Relaxed structures: SrAl4O7

A uniaxial stress strained SrAl4O7 along [010]. Positive strain is tensile. The atoms and the rest of the lattice relaxed, so that the only stress is the imposed one.

SrAl4O7 (C2/c), -2% uniaxial strain along [010], relaxed in r2SCAN:
{"group": "C2/c", "cell": {"a": 13.147, "b": 8.849, "c": 5.567, "beta": 106.13}, "sites": [["Al", "8f", 0.1213, 0.4417, 0.7677], ["Al", "8f", 0.17, 0.0868, 0.7937], ["O", "4e", 0, 0.4743, 0.25], ["O", "8f", 0.1208, 0.0401, 0.0453], ["O", "8f", 0.1248, 0.2596, 0.6645], ["O", "8f", 0.1896, 0.4421, 0.0982], ["Sr", "4e", 0, 0.1879, 0.25]]}

SrAl4O7 (C2/c), -2% uniaxial strain along [010], relaxed in PBEsol:
{"group": "C2/c", "cell": {"a": 13.17, "b": 8.858, "c": 5.563, "beta": 106.45}, "sites": [["Al", "8f", 0.1205, 0.4421, 0.7616], ["Al", "8f", 0.1695, 0.0871, 0.7954], ["O", "4e", 0, 0.471, 0.25], ["O", "8f", 0.1197, 0.0415, 0.0473], ["O", "8f", 0.1235, 0.259, 0.66], ["O", "8f", 0.1897, 0.4417, 0.0941], ["Sr", "4e", 0, 0.1859, 0.25]]}

SrAl4O7 (C2/c), -1% uniaxial strain along [010], relaxed in r2SCAN:
{"group": "C2/c", "cell": {"a": 13.102, "b": 8.939, "c": 5.558, "beta": 106.16}, "sites": [["Al", "8f", 0.1214, 0.4409, 0.7664], ["Al", "8f", 0.1693, 0.0868, 0.794], ["O", "4e", 0, 0.4746, 0.25], ["O", "8f", 0.1199, 0.0389, 0.0452], ["O", "8f", 0.1249, 0.2593, 0.6675], ["O", "8f", 0.1899, 0.4436, 0.0976], ["Sr", "4e", 0, 0.1887, 0.25]]}

SrAl4O7 (C2/c), -1% uniaxial strain along [010], relaxed in PBEsol:
{"group": "C2/c", "cell": {"a": 13.127, "b": 8.948, "c": 5.554, "beta": 106.53}, "sites": [["Al", "8f", 0.1205, 0.4414, 0.7599], ["Al", "8f", 0.1688, 0.087, 0.7956], ["O", "4e", 0, 0.4713, 0.25], ["O", "8f", 0.1187, 0.0402, 0.0468], ["O", "8f", 0.1234, 0.2587, 0.663], ["O", "8f", 0.1901, 0.4433, 0.0933], ["Sr", "4e", 0, 0.1864, 0.25]]}

SrAl4O7 (C2/c), +1% uniaxial strain along [010], relaxed in r2SCAN:
{"group": "C2/c", "cell": {"a": 13.02, "b": 9.12, "c": 5.538, "beta": 106.2}, "sites": [["Al", "8f", 0.1215, 0.4394, 0.7643], ["Al", "8f", 0.1679, 0.0868, 0.7942], ["O", "4e", 0, 0.4756, 0.25], ["O", "8f", 0.1181, 0.0366, 0.0447], ["O", "8f", 0.1251, 0.2587, 0.6731], ["O", "8f", 0.1906, 0.4463, 0.0966], ["Sr", "4e", 0, 0.1898, 0.25]]}

SrAl4O7 (C2/c), +1% uniaxial strain along [010], relaxed in PBEsol:
{"group": "C2/c", "cell": {"a": 13.049, "b": 9.129, "c": 5.532, "beta": 106.64}, "sites": [["Al", "8f", 0.1205, 0.4399, 0.7568], ["Al", "8f", 0.1676, 0.0871, 0.7959], ["O", "4e", 0, 0.4721, 0.25], ["O", "8f", 0.1171, 0.0379, 0.0463], ["O", "8f", 0.1236, 0.2581, 0.6682], ["O", "8f", 0.1907, 0.4459, 0.0918], ["Sr", "4e", 0, 0.1871, 0.25]]}

SrAl4O7 (C2/c), +2% uniaxial strain along [010], relaxed in r2SCAN:
{"group": "C2/c", "cell": {"a": 12.987, "b": 9.21, "c": 5.526, "beta": 106.21}, "sites": [["Al", "8f", 0.1216, 0.4386, 0.7631], ["Al", "8f", 0.1675, 0.0868, 0.7945], ["O", "4e", 0, 0.4764, 0.25], ["O", "8f", 0.1175, 0.0357, 0.0448], ["O", "8f", 0.1253, 0.2584, 0.6756], ["O", "8f", 0.1909, 0.4474, 0.096], ["Sr", "4e", 0, 0.19, 0.25]]}

SrAl4O7 (C2/c), +2% uniaxial strain along [010], relaxed in PBEsol:
{"group": "C2/c", "cell": {"a": 13.015, "b": 9.219, "c": 5.519, "beta": 106.69}, "sites": [["Al", "8f", 0.1205, 0.4391, 0.7552], ["Al", "8f", 0.1671, 0.0871, 0.796], ["O", "4e", 0, 0.4727, 0.25], ["O", "8f", 0.1163, 0.0368, 0.0459], ["O", "8f", 0.1238, 0.2579, 0.6706], ["O", "8f", 0.1909, 0.447, 0.0911], ["Sr", "4e", 0, 0.187, 0.25]]}

SrAl4O7 (C2/c), +2% uniaxial strain along [010], other dimensions held, relaxed in r2SCAN:
{"group": "C2/c", "cell": {"a": 13.06, "b": 9.21, "c": 5.548, "beta": 106.18}, "sites": [["Al", "8f", 0.1215, 0.4385, 0.7642], ["Al", "8f", 0.168, 0.0865, 0.7946], ["O", "4e", 0, 0.4772, 0.25], ["O", "8f", 0.1181, 0.0351, 0.044], ["O", "8f", 0.1253, 0.2582, 0.6767], ["O", "8f", 0.1908, 0.4481, 0.0963], ["Sr", "4e", 0, 0.1894, 0.25]]}

SrAl4O7 (C2/c), +2% uniaxial strain along [010], other dimensions held, relaxed in PBEsol:
{"group": "C2/c", "cell": {"a": 13.086, "b": 9.219, "c": 5.544, "beta": 106.58}, "sites": [["Al", "8f", 0.1205, 0.439, 0.7569], ["Al", "8f", 0.1676, 0.0868, 0.796], ["O", "4e", 0, 0.4737, 0.25], ["O", "8f", 0.1169, 0.0363, 0.0455], ["O", "8f", 0.1238, 0.2577, 0.6718], ["O", "8f", 0.1909, 0.4478, 0.0916], ["Sr", "4e", 0, 0.1867, 0.25]]}
